Relaxed structures: Sc4AlN5

Films of Sc4AlN5 with (110) faces were cut to different thicknesses. Each has the bulk's composition, and bare surfaces. Indices refer to the conventional cell of the ordered crystal (I4/mmm). On the cubic axes of the simpler crystal in which Al and Sc aren't told apart, (110) is of the type {100}. The in-plane lattice was held at the bulk's, and all atoms relaxed.

The (110) surface of Sc4AlN5 (I4/mmm), 4.4 Å film, relaxed in PBEsol (VASP):
20
Lattice="4.4224 0 0 -2.2112 10.9529 0 0 0 15.211" pbc="T T F"
N 0 2.053 6.534
Sc 2.211 2.102 6.506
Sc 0 4.344 6.548
Sc 2.211 6.609 6.548
Sc 0 8.851 6.506
N 2.211 8.9 6.534
N 2.211 0 6.558
N 2.211 4.362 6.55
N 0 6.591 6.55
Al 0 0 6.71
Al 2.211 0 8.501
N 0 0 8.653
Sc 0 2.102 8.705
N 2.211 2.053 8.677
Sc 2.211 4.344 8.663
N 0 4.362 8.661
Sc 0 6.609 8.663
N 2.211 6.591 8.661
N 0 8.9 8.677
Sc 2.211 8.851 8.705

The (110) surface of Sc4AlN5 (I4/mmm), 6.6 Å film, relaxed in PBEsol (VASP):
30
Lattice="4.4224 0 0 -2.2112 10.9529 0 0 0 17.4221" pbc="T T F"
N 0 2.038 6.514
Sc 2.211 2.093 6.528
Sc 0 4.359 6.524
N 2.211 4.375 6.512
N 0 6.578 6.512
Sc 2.211 6.594 6.524
Sc 0 8.86 6.528
N 2.211 8.915 6.514
N 2.211 0 6.724
Al 0 0 6.77
N 0 0 8.711
Al 2.211 0 8.711
Sc 0 2.148 8.711
N 2.211 2.131 8.711
Sc 2.211 4.349 8.711
N 0 4.359 8.711
Sc 0 6.604 8.711
N 2.211 6.594 8.711
N 0 8.822 8.711
Sc 2.211 8.805 8.711
Al 0 0 10.652
N 2.211 0 10.698
N 0 2.038 10.908
Sc 2.211 2.093 10.894
Sc 0 4.359 10.898
N 2.211 4.375 10.91
N 0 6.578 10.91
Sc 2.211 6.594 10.898
Sc 0 8.86 10.894
N 2.211 8.915 10.908

The (110) surface of Sc4AlN5 (I4/mmm), 8.8 Å film, relaxed in PBEsol (VASP):
40
Lattice="4.4224 0 0 -2.2112 10.9529 0 0 0 19.6331" pbc="T T F"
N 0 2.016 6.537
Sc 2.211 2.077 6.537
Sc 0 4.35 6.51
N 2.211 4.366 6.501
N 0 6.587 6.501
Sc 2.211 6.602 6.51
Sc 0 8.876 6.537
N 2.211 8.936 6.537
Al 0 0 6.833
N 2.211 0 6.783
N 2.211 2.128 8.713
Sc 0 2.151 8.732
N 0 4.371 8.672
Sc 2.211 4.36 8.683
Sc 0 6.593 8.683
N 2.211 6.582 8.672
N 0 8.825 8.713
Sc 2.211 8.802 8.732
N 0 0 8.818
Al 2.211 0 8.772
N 2.211 0 10.816
Al 0 0 10.861
N 0 2.128 10.92
Sc 2.211 2.151 10.901
Sc 0 4.36 10.95
Sc 2.211 6.593 10.95
Sc 0 8.802 10.901
N 2.211 8.825 10.92
N 2.211 4.371 10.961
N 0 6.582 10.961
N 0 0 12.85
Al 2.211 0 12.801
N 2.211 2.016 13.096
Sc 0 2.077 13.096
N 0 4.366 13.132
Sc 2.211 4.35 13.124
Sc 0 6.602 13.124
N 2.211 6.587 13.132
N 0 8.936 13.096
Sc 2.211 8.876 13.096
